Relaxed structures: Na2TaBiO6

Biaxial strain was applied to Na2TaBiO6 in the (0001) plane. Positive strain is tensile. The atoms and the rest of the lattice relaxed, so that the only stress is the imposed one.

Na2TaBiO6 (R3), relaxed in rev-vdW-DF2 (VASP):
{"group": "R3", "cell": {"a": 5.611, "c": 13.925}, "sites": [["Bi", "3a", 0, 0, 0.2621], ["Na", "3a", 0, 0, 0.5021], ["Na", "3a", 0, 0, 0.999], ["O", "9b", 0.017, 0.5986, 0.5146], ["O", "9b", 0.0819, 0.34, 0.3526], ["Ta", "3a", 0, 0, 0.7622]]}

Na2TaBiO6 (R3), -1.6% biaxial strain in the (0001) plane, relaxed in r2SCAN (our DFT code):
{"group": "R3", "cell": {"a": 5.482, "c": 14.031}, "sites": [["Bi", "3a", 0, 0, 0.7374], ["Na", "3a", 0, 0, 0.005], ["Na", "3a", 0, 0, 0.5057], ["O", "9b", 0.0026, 0.4145, 0.979], ["O", "9b", 0.0846, 0.7353, 0.8169], ["Ta", "3a", 0, 0, 0.2373]]}

Na2TaBiO6 (R3), -1.6% biaxial strain in the (0001) plane, relaxed in PBEsol (our DFT code):
{"group": "R3", "cell": {"a": 5.496, "c": 14.045}, "sites": [["Bi", "3a", 0, 0, 0.2625], ["Na", "3a", 0, 0, 0.4957], ["Na", "3a", 0, 0, 0.9968], ["O", "9b", 0.0163, 0.5978, 0.5156], ["O", "9b", 0.0818, 0.3369, 0.3541], ["Ta", "3a", 0, 0, 0.7627]]}

Na2TaBiO6 (R3), -1.6% biaxial strain in the (0001) plane, relaxed in rev-vdW-DF2 (VASP):
{"group": "R3", "cell": {"a": 5.521, "c": 14.144}, "sites": [["Bi", "3a", 0, 0, 0.7378], ["Na", "3a", 0, 0, 0.0064], ["Na", "3a", 0, 0, 0.5069], ["O", "9b", 0.003, 0.4105, 0.9781], ["O", "9b", 0.0816, 0.7295, 0.8167], ["Ta", "3a", 0, 0, 0.2375]]}

Na2TaBiO6 (R3), -0.8% biaxial strain in the (0001) plane, relaxed in r2SCAN (our DFT code):
{"group": "R3", "cell": {"a": 5.527, "c": 13.925}, "sites": [["Bi", "3a", 0, 0, 0.2624], ["Na", "3a", 0, 0, 0.4983], ["Na", "3a", 0, 0, 0.9978], ["O", "9b", 0.0152, 0.5952, 0.5155], ["O", "9b", 0.0837, 0.3374, 0.3531], ["Ta", "3a", 0, 0, 0.7625]]}

Na2TaBiO6 (R3), -0.8% biaxial strain in the (0001) plane, relaxed in PBEsol (our DFT code):
{"group": "R3", "cell": {"a": 5.541, "c": 13.937}, "sites": [["Bi", "3a", 0, 0, 0.2624], ["Na", "3a", 0, 0, 0.5003], ["Na", "3a", 0, 0, 0.9999], ["O", "9b", 0.0154, 0.595, 0.5145], ["O", "9b", 0.0843, 0.3387, 0.3527], ["Ta", "3a", 0, 0, 0.7626]]}

Na2TaBiO6 (R3), -0.8% biaxial strain in the (0001) plane, relaxed in rev-vdW-DF2 (VASP):
{"group": "R3", "cell": {"a": 5.566, "c": 14.032}, "sites": [["Bi", "3a", 0, 0, 0.2621], ["Na", "3a", 0, 0, 0.497], ["Na", "3a", 0, 0, 0.9962], ["O", "9b", 0.0179, 0.6013, 0.5157], ["O", "9b", 0.0795, 0.3379, 0.354], ["Ta", "3a", 0, 0, 0.7623]]}

Na2TaBiO6 (R3), +0.8% biaxial strain in the (0001) plane, relaxed in r2SCAN (our DFT code):
{"group": "R3", "cell": {"a": 5.616, "c": 13.714}, "sites": [["Bi", "3a", 0, 0, 0.2627], ["Na", "3a", 0, 0, 0.0096], ["Na", "3a", 0, 0, 0.5156], ["O", "9b", 0.0108, 0.5875, 0.511], ["O", "9b", 0.09, 0.3441, 0.3478], ["Ta", "3a", 0, 0, 0.7627]]}

Na2TaBiO6 (R3), +0.8% biaxial strain in the (0001) plane, relaxed in PBEsol (our DFT code):
{"group": "R3", "cell": {"a": 5.63, "c": 13.733}, "sites": [["Bi", "3a", 0, 0, 0.2627], ["Na", "3a", 0, 0, 0.0094], ["Na", "3a", 0, 0, 0.5159], ["O", "9b", 0.0118, 0.5883, 0.5108], ["O", "9b", 0.0901, 0.3451, 0.348], ["Ta", "3a", 0, 0, 0.7627]]}

Na2TaBiO6 (R3), +0.8% biaxial strain in the (0001) plane, relaxed in rev-vdW-DF2 (VASP):
{"group": "R3", "cell": {"a": 5.656, "c": 13.807}, "sites": [["Bi", "3a", 0, 0, 0.2627], ["Na", "3a", 0, 0, 0.009], ["Na", "3a", 0, 0, 0.5166], ["O", "9b", 0.0126, 0.5936, 0.5107], ["O", "9b", 0.0857, 0.346, 0.348], ["Ta", "3a", 0, 0, 0.7627]]}

Na2TaBiO6 (R3), +1.6% biaxial strain in the (0001) plane, relaxed in r2SCAN (our DFT code):
{"group": "R-3", "cell": {"a": 5.661, "c": 13.636}, "sites": [["Bi", "3a", 0, 0, 0], ["Na", "6c", 0, 0, 0.2539], ["O", "18f", 0.0114, 0.5858, 0.2485], ["Ta", "3b", 0, 0, 0.5]]}

Na2TaBiO6 (R3), +1.6% biaxial strain in the (0001) plane, relaxed in PBEsol (our DFT code):
{"group": "R-3", "cell": {"a": 5.675, "c": 13.654}, "sites": [["Bi", "3a", 0, 0, 0], ["Na", "6c", 0, 0, 0.2542], ["O", "18f", 0.0125, 0.5867, 0.2483], ["Ta", "3b", 0, 0, 0.5]]}

Na2TaBiO6 (R3), +1.6% biaxial strain in the (0001) plane, relaxed in rev-vdW-DF2 (VASP):
{"group": "R-3", "cell": {"a": 5.701, "c": 13.727}, "sites": [["Bi", "3a", 0, 0, 0], ["Na", "6c", 0, 0, 0.2546], ["O", "18f", 0.0134, 0.5926, 0.2482], ["Ta", "3b", 0, 0, 0.5]]}

Na2TaBiO6 (R3), +1.6% biaxial strain in the (0001) plane, other dimensions held, relaxed in r2SCAN (our DFT code):
{"group": "R3", "cell": {"a": 5.661, "c": 13.818}, "sites": [["Bi", "3a", 0, 0, 0.2626], ["Na", "3a", 0, 0, 0.0079], ["Na", "3a", 0, 0, 0.5141], ["O", "9b", 0.0117, 0.5839, 0.5114], ["O", "9b", 0.0943, 0.3438, 0.3484], ["Ta", "3a", 0, 0, 0.7626]]}

Na2TaBiO6 (R3), +1.6% biaxial strain in the (0001) plane, other dimensions held, relaxed in PBEsol (our DFT code):
{"group": "R3", "cell": {"a": 5.675, "c": 13.828}, "sites": [["Bi", "3a", 0, 0, 0.2626], ["Na", "3a", 0, 0, 0.0072], ["Na", "3a", 0, 0, 0.514], ["O", "9b", 0.013, 0.5849, 0.5114], ["O", "9b", 0.0944, 0.3448, 0.3488], ["Ta", "3a", 0, 0, 0.7626]]}

Na2TaBiO6 (R3), +1.6% biaxial strain in the (0001) plane, other dimensions held, relaxed in rev-vdW-DF2 (VASP):
{"group": "R3", "cell": {"a": 5.701, "c": 13.925}, "sites": [["Bi", "3a", 0, 0, 0.2623], ["Na", "3a", 0, 0, 0.0037], ["Na", "3a", 0, 0, 0.5103], ["O", "9b", 0.0154, 0.5922, 0.5125], ["O", "9b", 0.0886, 0.3441, 0.3502], ["Ta", "3a", 0, 0, 0.7624]]}
